Relaxed structures: AlZrTe

In AlZrTe, a fraction x of the Te atoms was replaced by Se. Every composition used one cell of 12 atoms with 4 of these sites, and the atoms and the lattice relaxed.

AlZrTe (P4/nmm), relaxed in r2SCAN (VASP):
{"group": "P4/nmm", "origin": 2, "cell": {"a": 4.593, "c": 6.554}, "sites": [["Al", "2c", 0.25, 0.25, 0.7202], ["Te", "2c", 0.25, 0.25, 0.3067], ["Zr", "2a", 0.25, 0.75, 0]]}

AlZrTe (P4/nmm), relaxed in PBEsol (VASP):
{"group": "P4/nmm", "origin": 2, "cell": {"a": 4.523, "c": 6.553}, "sites": [["Al", "2c", 0.25, 0.25, 0.7192], ["Te", "2c", 0.25, 0.25, 0.3058], ["Zr", "2a", 0.25, 0.75, 0]]}

Al4Zr4Te3Se (I4mm), relaxed in PBEsol (VASP):
{"group": "I4mm", "cell": {"a": 6.36, "c": 12.974}, "sites": [["Al", "2a", 0, 0, 0.3892], ["Al", "2a", 0, 0, 0.901], ["Al", "4b", 0, 0.5, 0.1078], ["Se", "2a", 0, 0, 0.103], ["Te", "2a", 0, 0, 0.5952], ["Te", "4b", 0, 0.5, 0.4018], ["Zr", "8c", 0.2495, 0.2495, 0.2481]]}

Al2Zr2TeSe (P4mm), relaxed in PBEsol (VASP):
{"group": "P4mm", "cell": {"a": 4.472, "c": 6.399}, "sites": [["Al", "1a", 0, 0, 0.7124], ["Al", "1b", 0.5, 0.5, 0.2992], ["Se", "1b", 0.5, 0.5, 0.7019], ["Te", "1a", 0, 0, 0.3014], ["Zr", "2c", 0, 0.5, 0.9925]]}

Al4Zr4TeSe3 (I4mm), relaxed in PBEsol (VASP):
{"group": "I4mm", "cell": {"a": 6.27, "c": 12.662}, "sites": [["Al", "2a", 0, 0, 0.1081], ["Al", "2a", 0, 0, 0.5933], ["Al", "4b", 0, 0.5, 0.4022], ["Se", "2a", 0, 0, 0.3942], ["Se", "4b", 0, 0.5, 0.1022], ["Te", "2a", 0, 0, 0.9033], ["Zr", "8c", 0.2497, 0.2497, 0.7481]]}

AlZrSe (P4/nmm), relaxed in r2SCAN (VASP):
{"group": "P4/nmm", "origin": 2, "cell": {"a": 4.479, "c": 6.189}, "sites": [["Al", "2c", 0.25, 0.25, 0.3058], ["Se", "2c", 0.25, 0.25, 0.7026], ["Zr", "2a", 0.25, 0.75, 0]]}

AlZrSe (P4/nmm), relaxed in PBEsol (VASP):
{"group": "P4/nmm", "origin": 2, "cell": {"a": 4.393, "c": 6.245}, "sites": [["Al", "2c", 0.25, 0.25, 0.3087], ["Se", "2c", 0.25, 0.25, 0.7059], ["Zr", "2a", 0.25, 0.75, 0]]}
